Crystal record: Co2Pd3Si10 (Immm)

Co2Pd3Si10 was built from Co2Ni3Si10 (Immm; itself made from NiSi2 by substitution) by replacing Ni by Pd.

The geometry is from r2SCAN (VASP, 450 eV cutoff) under symmetry constraints. Single-point runs followed with WC (GPAW). Values from PBEsol (VASP) and the machine-learned potential PET-OMat-S follow a separate relaxation.

Computing times, on virtual CPUs of a shared Intel Xeon server
Method | k-points | One run
r2SCAN (VASP) | 8×8×8 | not given
PBEsol (VASP) | 8×8×8 | not given
WC (GPAW) | 8×8×8 | 17 min on 8 CPUs
revTPSS (VASP) | 8×8×8 | not given
PET-OMat-S | n/a | under 1 s on 1 CPU
One run is the wall time to compute the 15-atom cell from scratch, at fixed geometry with those k-points, plus any analysis of its bands, orbitals and charges, which differs between methods.

The properties listed below are for a state with no moment on Co. The density of states is a broadened average over interpolated bands, and can be 20% or more from the value at the Fermi level itself.

The crystal is orthorhombic (Immm). Its primitive cell in POSCAR format:
Co2Pd3Si10
1.0
0 -3.8854 0
-5.6128 0 0
2.8064 1.9427 -9.896
Si Co Pd
10 2 3
Direct
0.7067 0.44 0.4134
0.7067 0.9734 0.4134
0.2933 0.0266 0.5866
0.2933 0.56 0.5866
0.8908 0.6591 0.7816
0.8908 0.1225 0.7816
0.5 0.2638 0
0.5 0.7362 0
0.1092 0.8775 0.2184
0.1092 0.3409 0.2184
0.2037 0.2037 0.4075
0.7963 0.7963 0.5925
0.3949 0.3949 0.7899
0 0 0
0.6051 0.6051 0.2101

Method | Formation energy (eV/atom) | Volume per atom (Å³) | Density of states within 0.4 eV of E_F (states/eV per atom)
r2SCAN | −0.273 | 14.39 | 0.18
PBEsol | −0.419 | 14.33 | 0.21
PET-OMat-S | −0.306 | 14.74 | n/a
WC | n/a | n/a | 0.22

It has no band gap in r2SCAN.

At 0 K, PET-OMat-S finds almost no stiffness against one strain.